Relaxed structures: YCuW2O8

In YCuW2O8, one Cu atom in 4 was replaced by Mn, Ni or Pb. All runs used one cell of 48 atoms, in which the atoms and the lattice relaxed.

YCuW2O8 (P2/c), relaxed in r2SCAN+rVV10:
{"group": "P2/c", "cell": {"a": 4.984, "b": 5.773, "c": 10.805, "beta": 112.72}, "sites": [["Cu", "2f", 0.5, 0.2136, 0.25], ["O", "4g", 0.1443, 0.4232, 0.1165], ["O", "4g", 0.2089, 0.1208, 0.6056], ["O", "4g", 0.2724, 0.1307, 0.3595], ["O", "4g", 0.3566, 0.3841, 0.9084], ["W", "4g", 0.235, 0.3197, 0.4837], ["Y", "2e", 0, 0.2007, 0.75]]}

Mn substituting for Cu in YCuW2O8 (P2/c), 1 in 4, spin-polarized, relaxed in r2SCAN:
{"group": "C2", "cell": {"a": 10.074, "b": 11.505, "c": 10.021, "beta": 95.15}, "sites": [["Cu", "2b", 0, 0.2322, 0.5], ["Cu", "4c", 0.2474, 0.5299, 0.9988], ["Mn", "2b", 0, 0.7246, 0.5], ["O", "4c", 0.0657, 0.5701, 0.366], ["O", "4c", 0.0723, 0.0612, 0.3551], ["O", "4c", 0.0792, 0.5606, 0.8877], ["O", "4c", 0.0825, 0.0604, 0.8911], ["O", "4c", 0.1022, 0.3187, 0.8408], ["O", "4c", 0.1038, 0.8167, 0.8439], ["O", "4c", 0.11, 0.3403, 0.3673], ["O", "4c", 0.1101, 0.8315, 0.3677], ["O", "4c", 0.1343, 0.9098, 0.1349], ["O", "4c", 0.1349, 0.4128, 0.1366], ["O", "4c", 0.1496, 0.9304, 0.6579], ["O", "4c", 0.1537, 0.4328, 0.6571], ["O", "4c", 0.1676, 0.1898, 0.6105], ["O", "4c", 0.1758, 0.183, 0.1394], ["O", "4c", 0.1764, 0.6826, 0.1448], ["O", "4c", 0.1777, 0.6891, 0.6118], ["W", "4c", 0.0028, 0.4659, 0.7601], ["W", "4c", 0.0035, 0.9637, 0.7682], ["W", "4c", 0.245, 0.2868, 0.261], ["W", "4c", 0.2496, 0.2839, 0.7348], ["Y", "2a", 0, 0.2309, 0], ["Y", "2a", 0, 0.7267, 0], ["Y", "4c", 0.2479, 0.0229, 0.5013]]}

Mn substituting for Cu in YCuW2O8 (P2/c), 1 in 4, spin-polarized, relaxed in PBEsol:
{"group": "C2", "cell": {"a": 10.093, "b": 11.366, "c": 10.01, "beta": 96.63}, "sites": [["Cu", "2b", 0, 0.2184, 0.5], ["Cu", "4c", 0.2468, 0.5496, 0.001], ["Mn", "2b", 0, 0.7201, 0.5], ["O", "4c", 0.0609, 0.572, 0.3672], ["O", "4c", 0.0736, 0.0616, 0.3564], ["O", "4c", 0.0797, 0.5632, 0.8899], ["O", "4c", 0.0823, 0.063, 0.8929], ["O", "4c", 0.107, 0.8301, 0.3694], ["O", "4c", 0.1071, 0.317, 0.8395], ["O", "4c", 0.1092, 0.8153, 0.8438], ["O", "4c", 0.1114, 0.3436, 0.3693], ["O", "4c", 0.126, 0.4069, 0.134], ["O", "4c", 0.1263, 0.9028, 0.1336], ["O", "4c", 0.1523, 0.9333, 0.6608], ["O", "4c", 0.158, 0.4342, 0.6598], ["O", "4c", 0.1684, 0.189, 0.6069], ["O", "4c", 0.1732, 0.1788, 0.1403], ["O", "4c", 0.1748, 0.6767, 0.1448], ["O", "4c", 0.1782, 0.6895, 0.6088], ["W", "4c", 0.0063, 0.9628, 0.7677], ["W", "4c", 0.0071, 0.4642, 0.7602], ["W", "4c", 0.243, 0.2872, 0.2609], ["W", "4c", 0.2462, 0.7836, 0.2658], ["Y", "2a", 0, 0.2385, 0], ["Y", "2a", 0, 0.7328, 0], ["Y", "4c", 0.2488, 0.5205, 0.4965]]}

Mn substituting for Cu in YCuW2O8 (P2/c), 1 in 4, spin-polarized, relaxed in r2SCAN+rVV10:
{"group": "C2", "cell": {"a": 10.067, "b": 11.361, "c": 10.014, "beta": 95.73}, "sites": [["Cu", "2b", 0, 0.2269, 0.5], ["Cu", "4c", 0.2473, 0.5322, 0.9992], ["Mn", "2b", 0, 0.7253, 0.5], ["O", "4c", 0.0654, 0.5732, 0.3663], ["O", "4c", 0.0728, 0.065, 0.3556], ["O", "4c", 0.0787, 0.5619, 0.8886], ["O", "4c", 0.0822, 0.0618, 0.8916], ["O", "4c", 0.1032, 0.3176, 0.8401], ["O", "4c", 0.105, 0.8162, 0.8439], ["O", "4c", 0.1118, 0.8337, 0.3692], ["O", "4c", 0.1125, 0.3425, 0.3682], ["O", "4c", 0.1328, 0.908, 0.1341], ["O", "4c", 0.133, 0.4106, 0.1347], ["O", "4c", 0.1481, 0.9311, 0.6582], ["O", "4c", 0.1527, 0.4336, 0.6578], ["O", "4c", 0.1677, 0.1885, 0.6092], ["O", "4c", 0.1758, 0.1793, 0.1391], ["O", "4c", 0.176, 0.6791, 0.1452], ["O", "4c", 0.1778, 0.688, 0.6113], ["W", "4c", 0.0026, 0.4665, 0.7596], ["W", "4c", 0.003, 0.9648, 0.7672], ["W", "4c", 0.2453, 0.2859, 0.2599], ["W", "4c", 0.2498, 0.2832, 0.7351], ["Y", "2a", 0, 0.2335, 0], ["Y", "2a", 0, 0.7292, 0], ["Y", "4c", 0.2488, 0.02, 0.5018]]}

Ni substituting for Cu in YCuW2O8 (P2/c), 1 in 4, spin-polarized, relaxed in r2SCAN:
{"group": "C2", "cell": {"a": 9.978, "b": 11.753, "c": 9.958, "beta": 93.16}, "sites": [["Cu", "2b", 0, 0.2363, 0.5], ["Cu", "4c", 0.2496, 0.5144, 0.0008], ["Ni", "2b", 0, 0.7168, 0.5], ["O", "4c", 0.0663, 0.5623, 0.3625], ["O", "4c", 0.0725, 0.0574, 0.3575], ["O", "4c", 0.0802, 0.0572, 0.8884], ["O", "4c", 0.0818, 0.558, 0.8873], ["O", "4c", 0.0967, 0.3199, 0.843], ["O", "4c", 0.0986, 0.8191, 0.845], ["O", "4c", 0.1016, 0.8277, 0.363], ["O", "4c", 0.1053, 0.3349, 0.3651], ["O", "4c", 0.1432, 0.4194, 0.1388], ["O", "4c", 0.1433, 0.9162, 0.1365], ["O", "4c", 0.1547, 0.9322, 0.6569], ["O", "4c", 0.1571, 0.4315, 0.6557], ["O", "4c", 0.168, 0.1932, 0.6116], ["O", "4c", 0.1697, 0.6949, 0.6114], ["O", "4c", 0.1761, 0.1917, 0.1446], ["O", "4c", 0.1791, 0.6896, 0.1418], ["W", "4c", 0.001, 0.9629, 0.7664], ["W", "4c", 0.0028, 0.4643, 0.7636], ["W", "4c", 0.2486, 0.7861, 0.2664], ["W", "4c", 0.2491, 0.2886, 0.266], ["Y", "2a", 0, 0.2198, 0], ["Y", "2a", 0, 0.7175, 0], ["Y", "4c", 0.2499, 0.5333, 0.4983]]}

Ni substituting for Cu in YCuW2O8 (P2/c), 1 in 4, spin-polarized, relaxed in PBEsol:
{"group": "C2", "cell": {"a": 9.924, "b": 11.735, "c": 9.904, "beta": 93.04}, "sites": [["Cu", "2b", 0, 0.2357, 0.5], ["Cu", "4c", 0.2496, 0.0152, 0.9984], ["Ni", "2b", 0, 0.7145, 0.5], ["O", "4c", 0.0649, 0.5633, 0.3617], ["O", "4c", 0.074, 0.0574, 0.3583], ["O", "4c", 0.0804, 0.0554, 0.8895], ["O", "4c", 0.083, 0.5565, 0.8898], ["O", "4c", 0.0954, 0.3189, 0.8435], ["O", "4c", 0.0975, 0.8183, 0.8447], ["O", "4c", 0.0987, 0.827, 0.3625], ["O", "4c", 0.1021, 0.3356, 0.3657], ["O", "4c", 0.1459, 0.9156, 0.1357], ["O", "4c", 0.146, 0.4195, 0.1389], ["O", "4c", 0.1559, 0.9336, 0.6563], ["O", "4c", 0.1588, 0.4322, 0.6561], ["O", "4c", 0.1672, 0.1946, 0.6102], ["O", "4c", 0.1675, 0.6982, 0.6085], ["O", "4c", 0.1757, 0.1909, 0.1453], ["O", "4c", 0.1791, 0.6884, 0.1411], ["W", "4c", 0.0001, 0.9614, 0.7652], ["W", "4c", 0.003, 0.4634, 0.7641], ["W", "4c", 0.2478, 0.7868, 0.2657], ["W", "4c", 0.2482, 0.2899, 0.2662], ["Y", "2a", 0, 0.2163, 0], ["Y", "2a", 0, 0.7161, 0], ["Y", "4c", 0.2481, 0.5364, 0.4979]]}

Ni substituting for Cu in YCuW2O8 (P2/c), 1 in 4, spin-polarized, relaxed in r2SCAN+rVV10:
{"group": "C2", "cell": {"a": 10.009, "b": 11.429, "c": 9.993, "beta": 95.0}, "sites": [["Cu", "2b", 0, 0.2307, 0.5], ["Cu", "4c", 0.2481, 0.5239, 0.0005], ["Ni", "2b", 0, 0.7041, 0.5], ["O", "4c", 0.0671, 0.5699, 0.366], ["O", "4c", 0.0729, 0.0647, 0.3552], ["O", "4c", 0.0811, 0.5619, 0.8881], ["O", "4c", 0.0817, 0.0612, 0.8916], ["O", "4c", 0.1013, 0.3187, 0.84], ["O", "4c", 0.1029, 0.8169, 0.8436], ["O", "4c", 0.1084, 0.8331, 0.3664], ["O", "4c", 0.1114, 0.3395, 0.3678], ["O", "4c", 0.1358, 0.4139, 0.1349], ["O", "4c", 0.1362, 0.9116, 0.1328], ["O", "4c", 0.1514, 0.9334, 0.6604], ["O", "4c", 0.1535, 0.4334, 0.6571], ["O", "4c", 0.168, 0.1897, 0.609], ["O", "4c", 0.1715, 0.6907, 0.6106], ["O", "4c", 0.1745, 0.184, 0.1435], ["O", "4c", 0.1765, 0.6821, 0.1448], ["W", "4c", 0.0018, 0.9652, 0.7676], ["W", "4c", 0.0024, 0.4666, 0.7612], ["W", "4c", 0.2483, 0.2862, 0.264], ["W", "4c", 0.2487, 0.7841, 0.2665], ["Y", "2a", 0, 0.2316, 0], ["Y", "2a", 0, 0.7261, 0], ["Y", "4c", 0.2476, 0.023, 0.5014]]}

Pb substituting for Cu in YCuW2O8 (P2/c), 1 in 4, spin-polarized, relaxed in r2SCAN:
{"group": "C2", "cell": {"a": 10.176, "b": 11.725, "c": 10.046, "beta": 93.61}, "sites": [["Cu", "2b", 0, 0.2328, 0.5], ["Cu", "4c", 0.2443, 0.5184, 0.9944], ["O", "4c", 0.0574, 0.0642, 0.3557], ["O", "4c", 0.0717, 0.5555, 0.8824], ["O", "4c", 0.0839, 0.0552, 0.8893], ["O", "4c", 0.0878, 0.5605, 0.3642], ["O", "4c", 0.0879, 0.8162, 0.8429], ["O", "4c", 0.0894, 0.3194, 0.8437], ["O", "4c", 0.1086, 0.3316, 0.3569], ["O", "4c", 0.1313, 0.8515, 0.3659], ["O", "4c", 0.1378, 0.4329, 0.6526], ["O", "4c", 0.1431, 0.9182, 0.6523], ["O", "4c", 0.1485, 0.9263, 0.1378], ["O", "4c", 0.151, 0.4208, 0.1383], ["O", "4c", 0.1685, 0.1931, 0.6129], ["O", "4c", 0.1774, 0.6987, 0.1469], ["O", "4c", 0.187, 0.1923, 0.121], ["O", "4c", 0.1961, 0.6762, 0.6298], ["Pb", "2b", 0, 0.7324, 0.5], ["W", "4c", 0.0017, 0.9625, 0.2296], ["W", "4c", 0.011, 0.465, 0.242], ["W", "4c", 0.2351, 0.2901, 0.7366], ["W", "4c", 0.2483, 0.2867, 0.2531], ["Y", "2a", 0, 0.2134, 0], ["Y", "2a", 0, 0.712, 0], ["Y", "4c", 0.2321, 0.0194, 0.4908]]}

Pb substituting for Cu in YCuW2O8 (P2/c), 1 in 4, spin-polarized, relaxed in PBEsol:
{"group": "C2", "cell": {"a": 10.162, "b": 11.615, "c": 10.019, "beta": 94.36}, "sites": [["Cu", "2b", 0, 0.2135, 0.5], ["Cu", "4c", 0.2455, 0.5211, 0.9944], ["O", "4c", 0.0624, 0.0671, 0.3574], ["O", "4c", 0.0728, 0.5546, 0.8858], ["O", "4c", 0.0829, 0.0544, 0.8906], ["O", "4c", 0.0851, 0.815, 0.8411], ["O", "4c", 0.0854, 0.3177, 0.8417], ["O", "4c", 0.0867, 0.5653, 0.3637], ["O", "4c", 0.1149, 0.3363, 0.3586], ["O", "4c", 0.1342, 0.8524, 0.3671], ["O", "4c", 0.1353, 0.4334, 0.6533], ["O", "4c", 0.1385, 0.9193, 0.6513], ["O", "4c", 0.1527, 0.9263, 0.1387], ["O", "4c", 0.1542, 0.422, 0.1371], ["O", "4c", 0.167, 0.1911, 0.6107], ["O", "4c", 0.1792, 0.6979, 0.1453], ["O", "4c", 0.1874, 0.1923, 0.1209], ["O", "4c", 0.1959, 0.6756, 0.6294], ["Pb", "2b", 0, 0.7344, 0.5], ["W", "4c", 0.006, 0.9628, 0.2312], ["W", "4c", 0.0132, 0.4647, 0.2412], ["W", "4c", 0.2325, 0.2904, 0.7365], ["W", "4c", 0.2483, 0.7882, 0.7469], ["Y", "2a", 0, 0.2129, 0], ["Y", "2a", 0, 0.711, 0], ["Y", "4c", 0.2372, 0.0161, 0.4924]]}

Pb substituting for Cu in YCuW2O8 (P2/c), 1 in 4, spin-polarized, relaxed in r2SCAN+rVV10:
{"group": "C2", "cell": {"a": 10.179, "b": 11.533, "c": 10.044, "beta": 94.58}, "sites": [["Cu", "2b", 0, 0.2231, 0.5], ["Cu", "4c", 0.2456, 0.5232, 0.994], ["O", "4c", 0.0628, 0.067, 0.3557], ["O", "4c", 0.0727, 0.5573, 0.8847], ["O", "4c", 0.0832, 0.0572, 0.8896], ["O", "4c", 0.0856, 0.5668, 0.3627], ["O", "4c", 0.0896, 0.3185, 0.8423], ["O", "4c", 0.09, 0.8154, 0.8419], ["O", "4c", 0.1148, 0.3368, 0.3605], ["O", "4c", 0.1344, 0.8509, 0.3656], ["O", "4c", 0.1357, 0.4329, 0.6536], ["O", "4c", 0.1389, 0.9197, 0.6519], ["O", "4c", 0.1463, 0.9226, 0.1354], ["O", "4c", 0.1485, 0.4191, 0.136], ["O", "4c", 0.167, 0.1897, 0.6124], ["O", "4c", 0.1793, 0.6934, 0.1449], ["O", "4c", 0.1855, 0.1877, 0.123], ["O", "4c", 0.1952, 0.6749, 0.6283], ["Pb", "2b", 0, 0.7357, 0.5], ["W", "4c", 0.0033, 0.9637, 0.2304], ["W", "4c", 0.0108, 0.4662, 0.2412], ["W", "4c", 0.2346, 0.288, 0.7375], ["W", "4c", 0.249, 0.2862, 0.2531], ["Y", "2a", 0, 0.2188, 0], ["Y", "2a", 0, 0.7169, 0], ["Y", "4c", 0.2376, 0.0156, 0.4932]]}
